Relaxed structures: Cd3Se2Te

In Cd3Se2Te, every Cd atom was replaced by Mg or Hg. Each began in the structure of Cd3Se2Te, and the atoms and the lattice relaxed within its symmetry.

Mg3Se2Te (P3m1), relaxed in r2SCAN (our DFT code):
{"group": "P3m1", "cell": {"a": 4.323, "c": 10.62}, "sites": [["Mg", "1a", 0, 0, 0.6501], ["Mg", "1b", "1/3", "2/3", 0.0173], ["Mg", "1c", "2/3", "1/3", 0.3337], ["Se", "1b", "1/3", "2/3", 0.2597], ["Se", "1c", "2/3", "1/3", 0.5763], ["Te", "1a", 0, 0, 0.9129]]}

Hg3Se2Te (P3m1), relaxed in LDA (CP2K):
{"group": "P3m1", "cell": {"a": 4.395, "c": 10.768}, "sites": [["Hg", "1a", 0, 0, 0.654], ["Hg", "1b", "1/3", "2/3", 0.0145], ["Hg", "1c", "2/3", "1/3", 0.3322], ["Se", "1b", "1/3", "2/3", 0.2576], ["Se", "1c", "2/3", "1/3", 0.5777], ["Te", "1a", 0, 0, 0.9138]]}

Hg3Se2Te (P3m1), held on the lattice of Cd3Se2Te, relaxed in LDA (CP2K):
{"group": "P3m1", "cell": {"a": 4.368, "c": 10.705}, "sites": [["Hg", "1a", 0, 0, 0.6538], ["Hg", "1b", "1/3", "2/3", 0.0148], ["Hg", "1c", "2/3", "1/3", 0.3321], ["Se", "1b", "1/3", "2/3", 0.2579], ["Se", "1c", "2/3", "1/3", 0.5778], ["Te", "1a", 0, 0, 0.9135]]}
